Relaxed structures: TaMoSe2Te2

In TaMoSe2Te2, one Mo atom in 4 was replaced by In or Bi. All runs used one cell of 24 atoms, in which the atoms and the lattice relaxed.

In substituting for Mo in TaMoSe2Te2 (P3m1), 1 in 4, relaxed in rev-vdW-DF2 (VASP):
{"group": "P3m1", "cell": {"a": 7.12, "c": 13.377}, "sites": [["In", "1a", 0, 0, 0.7129], ["Mo", "3d", 0.5023, 0.0047, 0.7366], ["Se", "1a", 0, 0, 0.3881], ["Se", "1b", "1/3", "2/3", 0.6221], ["Se", "3d", 0.0002, 0.5001, 0.3874], ["Se", "3d", 0.3658, 0.1829, 0.6101], ["Ta", "1b", "1/3", "2/3", 0.268], ["Ta", "3d", 0.3327, 0.1664, 0.2681], ["Te", "1a", 0, 0, 0.1255], ["Te", "1b", "1/3", "2/3", 0.8715], ["Te", "3d", 0.0004, 0.5002, 0.1251], ["Te", "3d", 0.3459, 0.173, 0.8767]]}

Bi substituting for Mo in TaMoSe2Te2 (P3m1), 1 in 4, relaxed in rev-vdW-DF2 (VASP):
{"group": "P3m1", "cell": {"a": 7.151, "c": 13.397}, "sites": [["Bi", "1a", 0, 0, 0.7134], ["Mo", "3d", 0.5043, 0.0086, 0.7369], ["Se", "1a", 0, 0, 0.3929], ["Se", "1b", "1/3", "2/3", 0.6244], ["Se", "3d", 0.3776, 0.1888, 0.6067], ["Se", "3d", 0.5022, 0.0044, 0.3841], ["Ta", "1b", "1/3", "2/3", 0.2696], ["Ta", "3d", 0.3174, 0.1587, 0.2673], ["Te", "1a", 0, 0, 0.1198], ["Te", "1b", "1/3", "2/3", 0.8701], ["Te", "3d", 0.0007, 0.5004, 0.1277], ["Te", "3d", 0.3599, 0.1799, 0.8806]]}
